Monoclinic TiPdPt2Si3Ge from first principles

TiPdPt2Si3Ge was built from TiPt3Si3Ge (Pm; itself made from PtSi by substitution) by replacing 33.3% of the Pt by Pd in an ordered pattern.

How was it computed?
Structure relaxed by PBEsol in the program VASP. Also run on that structure: r2SCAN (GPAW). Relaxed separately: the machine-learned potential PET-OMAD-S.

Computing times, on virtual CPUs of a shared server
Method | k-points | One run
PBEsol (VASP) | 7×10×6 | not given
r2SCAN (GPAW) | 7×10×6 | 4.8 min on 8 CPUs
PET-OMAD-S | n/a | under 1 s on 1 CPU
One run is the wall time to compute the 8-atom cell from scratch, at fixed geometry with those k-points, plus any analysis of its bands, orbitals and charges, which differs between methods.

The density of states is a broadened average over interpolated bands, and can be 20% or more from the value at the Fermi level itself.

Where are the atoms?
The crystal is monoclinic (Pm). Its primitive cell in extended XYZ format, in Å:
8
Lattice="0 -0.051 5.5798 3.5566 0 0 0 6.1882 -0.0027" pbc="T T T"
Si 0 0.374 3.813
Si 1.778 5.694 1.828
Si 0 2.616 0.928
Ti 1.778 1.852 2.737
Ge 1.778 3.592 4.564
Pd 0 4.203 2.754
Pt 0 5.037 0.074
Pt 1.778 1.233 0.03

What does the calculation predict?
Property | Method and value
Formation energy (eV/atom) | PBEsol gives −0.595, PET-OMAD-S gives −0.595
Volume per atom (Å³) | PBEsol gives 15.35, PET-OMAD-S gives 15.26
Bulk modulus (GPa) | PET-OMAD-S gives 156
Density of states within 0.4 eV of E_F (states/eV per atom) | PBEsol gives 0.49, r2SCAN gives 0.42

It has no band gap in PBEsol, and the states at the Fermi level are mainly Ti d and Pt d.

What is known of its stability?
At 0 K, PET-OMAD-S finds no imaginary vibration in a supercell of 64 atoms.